Relaxed structures: Hf2Zr3N5

In Hf2Zr3N5, every Hf atom was replaced by Ti or Nb. Each began in the structure of Hf2Zr3N5, and the atoms and the lattice relaxed within its symmetry.

Ti2Zr3N5 (R-3m), relaxed in PBE:
{"group": "R-3m", "cell": {"a": 3.16, "c": 38.591}, "sites": [["N", "3b", 0, 0, 0.5], ["N", "6c", 0, 0, 0.1052], ["N", "6c", 0, 0, 0.298], ["Ti", "6c", 0, 0, 0.1971], ["Zr", "3a", 0, 0, 0], ["Zr", "6c", 0, 0, 0.4036]]}

Nb2Zr3N5 (R-3m), held on the lattice of Hf2Zr3N5, relaxed in PBE:
{"group": "R-3m", "cell": {"a": 3.236, "c": 39.632}, "sites": [["N", "3b", 0, 0, 0.5], ["N", "6c", 0, 0, 0.1029], ["N", "6c", 0, 0, 0.2987], ["Nb", "6c", 0, 0, 0.199], ["Zr", "3a", 0, 0, 0], ["Zr", "6c", 0, 0, 0.4021]]}
